Crystal record: GeBiSbTe4 (C2/m)

The starting structure is that of GeSb2Te4 (R-3m), with 1/2 of the Sb replaced by Bi in one ordered arrangement.

How was it computed?
VASP relaxed the cell in PBEsol, with PBE PAW potentials (Ge_d, Sb, Te, Bi_d), a 500 eV cutoff, Gaussian smearing of 0.1 eV. A copy was also relaxed with the machine-learned potential MACE-MPA-0.

Computing times, on virtual CPUs of a shared server
Method | k-points | One run
PBEsol (VASP) | 8×5×8 | 5.6 min on 16 CPUs
r2SCAN (VASP) | 8×5×8 | 6.4 min on 8 CPUs
MACE-MPA-0 | n/a | under 1 s on 1 CPU
One run is the wall time to compute the 14-atom cell from scratch, at fixed geometry with those k-points, plus any analysis of its bands, orbitals and charges, which differs between methods.

A machine-learned potential finds that this structure, once disturbed, distorts and gains at least 7 meV per atom. The density of states is a broadened average over interpolated bands, and can be 20% or more from the value at the Fermi level itself. The k-mesh alone can make changes of about 3% in the density of states, so its trend here is hardly resolved. A review of the runs doubts the density of states, as the average over energy may be far from the value at the Fermi level itself, and can even change the other way.

What does the calculation predict?
Property | Method and value
Formation energy (eV/atom) | PBEsol gives −0.016, MACE-MPA-0 gives −0.037
Volume per atom (Å³) | PBEsol gives 29.61, MACE-MPA-0 gives 31.29
Bulk modulus (GPa) | MACE-MPA-0 gives 39
Density of states within 0.4 eV of E_F (states/eV per atom) | PBEsol gives 0.43

It has no band gap in PBEsol.

What is known of its stability?
At 0 K, MACE-MPA-0 finds a vibration that is very soft or unstable.

Where are the atoms?
data_GeBiSbTe4
_symmetry_space_group_name_H-M 'C2/m'
_symmetry_Int_Tables_number 12
_cell_length_a 26.445
_cell_length_b 4.258
_cell_length_c 7.396
_cell_angle_alpha 90
_cell_angle_beta 95.51
_cell_angle_gamma 90
loop_
_atom_site_label
_atom_site_fract_x
_atom_site_fract_y
_atom_site_fract_z
Ge1 0 0 0
Ge2 0 0.5 0.5
Sb1 0.209 0 0.0646
Te1 0.6433 0 0.2099
Te2 0.1386 0 0.7151
Te3 0.4404 0 0.1465
Te4 0.0617 0 0.3525
Bi1 0.2911 0 0.4221